Relaxed structures: MnBr2

In MnBr2, one Mn atom in 12 was replaced by Fe or Ag. All runs used one cell of 36 atoms, in which the atoms and the lattice relaxed.

MnBr2 (C2/m), spin-polarized, relaxed in r2SCAN+rVV10:
{"group": "C2/m", "cell": {"a": 6.639, "b": 3.833, "c": 6.642, "beta": 109.56}, "sites": [["Br", "4i", 0.2468, 0.5, 0.2418], ["Mn", "2a", 0, 0, 0]]}

Ag substituting for Mn in MnBr2 (C2/m), 1 in 12, spin-polarized, relaxed in r2SCAN+rVV10:
{"group": "P-1", "cell": {"a": 10.1, "b": 10.126, "c": 10.939, "alpha": 74.34, "beta": 74.1, "gamma": 63.89}, "sites": [["Ag", "1a", 0, 0, 0], ["Br", "2i", 0.0076, 0.0007, 0.2583], ["Br", "2i", 0.0791, 0.5833, 0.8372], ["Br", "2i", 0.0853, 0.5857, 0.3298], ["Br", "2i", 0.1693, 0.1753, 0.9203], ["Br", "2i", 0.1716, 0.1689, 0.412], ["Br", "2i", 0.2531, 0.7401, 0.0077], ["Br", "2i", 0.2554, 0.7491, 0.496], ["Br", "2i", 0.3284, 0.3337, 0.09], ["Br", "2i", 0.336, 0.3341, 0.5782], ["Br", "2i", 0.4145, 0.9163, 0.1716], ["Br", "2i", 0.4181, 0.9175, 0.6622], ["Br", "2i", 0.4959, 0.5015, 0.2558], ["Mn", "1h", 0.5, 0.5, 0.5], ["Mn", "2i", 0.0812, 0.5866, 0.0836], ["Mn", "2i", 0.1654, 0.1649, 0.1657], ["Mn", "2i", 0.2468, 0.7532, 0.2493], ["Mn", "2i", 0.3331, 0.3343, 0.3332], ["Mn", "2i", 0.417, 0.9175, 0.4169]]}

Ag substituting for Mn in MnBr2 (C2/m), 1 in 12, spin-polarized, relaxed in rVV10 (doubtful: it relaxed to a cell whose proportions differ from the given one's by over 8%):
{"group": "P-1", "cell": {"a": 10.149, "b": 10.22, "c": 10.806, "alpha": 74.24, "beta": 73.31, "gamma": 65.95}, "sites": [["Ag", "1a", 0, 0, 0], ["Br", "2i", 0.0083, 0.9975, 0.2632], ["Br", "2i", 0.0779, 0.5864, 0.8334], ["Br", "2i", 0.0851, 0.5807, 0.3344], ["Br", "2i", 0.171, 0.1814, 0.9154], ["Br", "2i", 0.1736, 0.1648, 0.4147], ["Br", "2i", 0.2548, 0.7448, 0.5005], ["Br", "2i", 0.2571, 0.7348, 0.0057], ["Br", "2i", 0.3286, 0.3347, 0.0878], ["Br", "2i", 0.3366, 0.3296, 0.5809], ["Br", "2i", 0.4153, 0.9168, 0.1683], ["Br", "2i", 0.4175, 0.9153, 0.6664], ["Br", "2i", 0.4956, 0.5027, 0.254], ["Mn", "1h", 0.5, 0.5, 0.5], ["Mn", "2i", 0.0793, 0.5882, 0.0838], ["Mn", "2i", 0.1663, 0.1627, 0.1637], ["Mn", "2i", 0.2441, 0.7543, 0.2494], ["Mn", "2i", 0.3343, 0.3334, 0.332], ["Mn", "2i", 0.4163, 0.9164, 0.4173]]}
